Relaxed structures: InN

In InN, one In atom in 16 was replaced by Si, Ti or Cd. All runs used one cell of 32 atoms, in which the atoms and the lattice relaxed.

Si substituting for In in InN (F-43m), 1 in 16, relaxed in r2SCAN (VASP):
{"group": "I-43m", "cell": {"a": 9.911}, "sites": [["In", "6b", 0, 0, 0.5], ["In", "24g", 0.0009, 0.246, 0.246], ["N", "8c", 0.1047, 0.1047, 0.8953], ["N", "24g", 0.1242, 0.3725, 0.6275], ["Si", "2a", 0, 0, 0]]}

Si substituting for In in InN (F-43m), 1 in 16, relaxed in LDA (SIESTA):
{"group": "I-43m", "cell": {"a": 9.845}, "sites": [["In", "6b", 0, 0, 0.5], ["In", "24g", 0.0007, 0.2458, 0.2458], ["N", "8c", 0.1054, 0.1054, 0.8946], ["N", "24g", 0.1242, 0.3725, 0.6275], ["Si", "2a", 0, 0, 0]]}

Ti substituting for In in InN (F-43m), 1 in 16, relaxed in r2SCAN (VASP):
{"group": "I-43m", "cell": {"a": 9.973}, "sites": [["In", "6b", 0, 0, 0.5], ["In", "24g", 0.0008, 0.2487, 0.2487], ["N", "8c", 0.1132, 0.1132, 0.8868], ["N", "24g", 0.1247, 0.3738, 0.6262], ["Ti", "2a", 0, 0, 0]]}

Ti substituting for In in InN (F-43m), 1 in 16, relaxed in PBEsol (Quantum ESPRESSO):
{"group": "I-43m", "cell": {"a": 9.918}, "sites": [["In", "6b", 0, 0, 0.5], ["In", "24g", 0.0007, 0.2486, 0.2486], ["N", "8c", 0.1133, 0.1133, 0.8867], ["N", "24g", 0.1248, 0.3738, 0.6262], ["Ti", "2a", 0, 0, 0]]}

Ti substituting for In in InN (F-43m), 1 in 16, relaxed in LDA (SIESTA):
{"group": "I-43m", "cell": {"a": 9.901}, "sites": [["In", "6b", 0, 0, 0.5], ["In", "24g", 0.0005, 0.2484, 0.2484], ["N", "8c", 0.1129, 0.1129, 0.8871], ["N", "24g", 0.1248, 0.3738, 0.6262], ["Ti", "2a", 0, 0, 0]]}

Cd substituting for In in InN (F-43m), 1 in 16, relaxed in r2SCAN (VASP):
{"group": "I-43m", "cell": {"a": 10.02}, "sites": [["Cd", "2a", 0, 0, 0], ["In", "6b", 0, 0, 0.5], ["In", "24g", 0.0001, 0.2498, 0.7502], ["N", "8c", 0.1296, 0.1296, 0.8704], ["N", "24g", 0.1246, 0.1246, 0.375]]}

Cd substituting for In in InN (F-43m), 1 in 16, relaxed in PBEsol (Quantum ESPRESSO):
{"group": "I-43m", "cell": {"a": 9.963}, "sites": [["Cd", "2a", 0, 0, 0], ["In", "6b", 0, 0, 0.5], ["In", "24g", 0.0002, 0.2497, 0.7503], ["N", "8c", 0.1292, 0.1292, 0.8708], ["N", "24g", 0.1246, 0.1246, 0.375]]}

Cd substituting for In in InN (F-43m), 1 in 16, relaxed in LDA (SIESTA):
{"group": "I-43m", "cell": {"a": 9.943}, "sites": [["Cd", "2a", 0, 0, 0], ["In", "6b", 0, 0, 0.5], ["In", "24g", 0.0002, 0.2495, 0.7505], ["N", "8c", 0.1285, 0.1285, 0.8715], ["N", "24g", 0.1247, 0.1247, 0.3751]]}
